Relaxed structures: YPtAu2

In YPtAu2, every Pt atom was replaced by Cu, Rh or Ag. Each began in the structure of YPtAu2, and the atoms and the lattice relaxed within its symmetry.

YPtAu2 (I4/mmm), relaxed in BEEF-vdW (VASP):
{"group": "I4/mmm", "cell": {"a": 4.177, "c": 8.995}, "sites": [["Au", "4d", 0, 0.5, 0.25], ["Pt", "2b", 0, 0, 0.5], ["Y", "2a", 0, 0, 0]]}

YPtAu2 (I4/mmm), relaxed in HSE06 (our DFT code):
{"group": "I4/mmm", "cell": {"a": 4.091, "c": 8.944}, "sites": [["Au", "4d", 0, 0.5, 0.25], ["Pt", "2b", 0, 0, 0.5], ["Y", "2a", 0, 0, 0]]}

YCuAu2 (started in I4/mmm), unstable to distortion according to a learned potential, relaxed in PBEsol (our DFT code):
{"group": "Fm-3m", "cell": {"a": 6.652}, "sites": [["Au", "8c", 0.25, 0.25, 0.25], ["Cu", "4b", 0, 0, 0.5], ["Y", "4a", 0, 0, 0]]}

YCuAu2 (started in I4/mmm), unstable to distortion according to a learned potential, relaxed in BEEF-vdW (VASP):
{"group": "Fm-3m", "cell": {"a": 6.835}, "sites": [["Au", "8c", 0.25, 0.25, 0.25], ["Cu", "4b", 0, 0, 0.5], ["Y", "4a", 0, 0, 0]]}

YRhAu2 (I4/mmm), relaxed in BEEF-vdW (VASP):
{"group": "I4/mmm", "cell": {"a": 4.077, "c": 9.153}, "sites": [["Au", "4d", 0, 0.5, 0.25], ["Rh", "2b", 0, 0, 0.5], ["Y", "2a", 0, 0, 0]]}

YRhAu2 (I4/mmm), relaxed in HSE06 (our DFT code):
{"group": "I4/mmm", "cell": {"a": 3.986, "c": 9.114}, "sites": [["Au", "4d", 0, 0.5, 0.25], ["Rh", "2b", 0, 0, 0.5], ["Y", "2a", 0, 0, 0]]}

YAgAu2 (started in I4/mmm), unstable to distortion according to a learned potential, relaxed in PBEsol (our DFT code):
{"group": "Fm-3m", "cell": {"a": 6.784}, "sites": [["Ag", "4b", 0, 0, 0.5], ["Au", "8c", 0.25, 0.25, 0.25], ["Y", "4a", 0, 0, 0]]}

YAgAu2 (started in I4/mmm), unstable to distortion according to a learned potential, relaxed in BEEF-vdW (VASP):
{"group": "Fm-3m", "cell": {"a": 6.976}, "sites": [["Ag", "4b", 0, 0, 0.5], ["Au", "8c", 0.25, 0.25, 0.25], ["Y", "4a", 0, 0, 0]]}

YCuAu2 (I4/mmm), held on the lattice of YPtAu2, relaxed in r2SCAN (our DFT code):
{"group": "I4/mmm", "cell": {"a": 4.106, "c": 8.901}, "sites": [["Au", "4d", 0, 0.5, 0.25], ["Cu", "2b", 0, 0, 0.5], ["Y", "2a", 0, 0, 0]]}

YCuAu2 (I4/mmm), held on the lattice of YPtAu2, relaxed in PBEsol (our DFT code):
{"group": "I4/mmm", "cell": {"a": 4.064, "c": 8.819}, "sites": [["Au", "4d", 0, 0.5, 0.25], ["Cu", "2b", 0, 0, 0.5], ["Y", "2a", 0, 0, 0]]}

YCuAu2 (I4/mmm), held on the lattice of YPtAu2, relaxed in BEEF-vdW (VASP):
{"group": "I4/mmm", "cell": {"a": 4.176, "c": 8.995}, "sites": [["Au", "4d", 0, 0.5, 0.25], ["Cu", "2b", 0, 0, 0.5], ["Y", "2a", 0, 0, 0]]}

YCuAu2 (I4/mmm), held on the lattice of YPtAu2, relaxed in HSE06 (our DFT code):
{"group": "I4/mmm", "cell": {"a": 4.091, "c": 8.944}, "sites": [["Au", "4d", 0, 0.5, 0.25], ["Cu", "2b", 0, 0, 0.5], ["Y", "2a", 0, 0, 0]]}
